Relaxed structures: Ag5CuSn2

A uniaxial stress strained Ag5CuSn2 along [001]. Positive strain is tensile. Indices refer to the conventional cell of the ordered crystal (P21/m). The atoms and the rest of the lattice relaxed, so that the only stress is the imposed one.

Ag5CuSn2 (P21/m), -1.2% uniaxial strain along [001], relaxed in PBEsol (VASP):
{"group": "P2_1/m", "cell": {"a": 7.7, "b": 4.696, "c": 7.793, "beta": 98.46}, "sites": [["Ag", "2e", 0.0868, 0.75, 0.5803], ["Ag", "2e", 0.1732, 0.25, 0.1708], ["Ag", "2e", 0.2134, 0.75, 0.9642], ["Ag", "2e", 0.2909, 0.25, 0.5344], ["Ag", "2e", 0.4213, 0.25, 0.9103], ["Cu", "2e", 0.3326, 0.75, 0.3296], ["Sn", "2e", 0.0336, 0.25, 0.7882], ["Sn", "2e", 0.4626, 0.75, 0.7019]]}

Ag5CuSn2 (P21/m), +1.2% uniaxial strain along [001], relaxed in PBEsol (VASP):
{"group": "P2_1/m", "cell": {"a": 7.716, "b": 4.663, "c": 7.887, "beta": 98.55}, "sites": [["Ag", "2e", 0.0358, 0.75, 0.7832], ["Ag", "2e", 0.0896, 0.25, 0.5785], ["Ag", "2e", 0.1719, 0.75, 0.1745], ["Ag", "2e", 0.4186, 0.75, 0.9127], ["Ag", "2e", 0.4645, 0.25, 0.7121], ["Cu", "2e", 0.3295, 0.25, 0.3313], ["Sn", "2e", 0.2092, 0.25, 0.9667], ["Sn", "2e", 0.3006, 0.75, 0.5356]]}

Ag5CuSn2 (P21/m), +2.4% uniaxial strain along [001], relaxed in PBEsol (VASP):
{"group": "P2_1/m", "cell": {"a": 7.681, "b": 4.644, "c": 7.98, "beta": 98.53}, "sites": [["Ag", "2e", 0.0359, 0.75, 0.7814], ["Ag", "2e", 0.0896, 0.25, 0.5781], ["Ag", "2e", 0.1725, 0.75, 0.1755], ["Ag", "2e", 0.4182, 0.75, 0.9128], ["Ag", "2e", 0.4637, 0.25, 0.7135], ["Cu", "2e", 0.3296, 0.25, 0.3305], ["Sn", "2e", 0.2077, 0.25, 0.9668], ["Sn", "2e", 0.3018, 0.75, 0.5348]]}

Ag5CuSn2 (P21/m), +2.4% uniaxial strain along [001], other dimensions held, relaxed in PBEsol (VASP):
{"group": "P2_1/m", "cell": {"a": 7.756, "b": 4.681, "c": 7.98, "beta": 98.76}, "sites": [["Ag", "2e", 0.0351, 0.75, 0.7821], ["Ag", "2e", 0.0898, 0.25, 0.5784], ["Ag", "2e", 0.172, 0.75, 0.1751], ["Ag", "2e", 0.4182, 0.75, 0.9128], ["Ag", "2e", 0.4648, 0.25, 0.7129], ["Cu", "2e", 0.3296, 0.25, 0.3308], ["Sn", "2e", 0.2088, 0.25, 0.9671], ["Sn", "2e", 0.3012, 0.75, 0.5352]]}
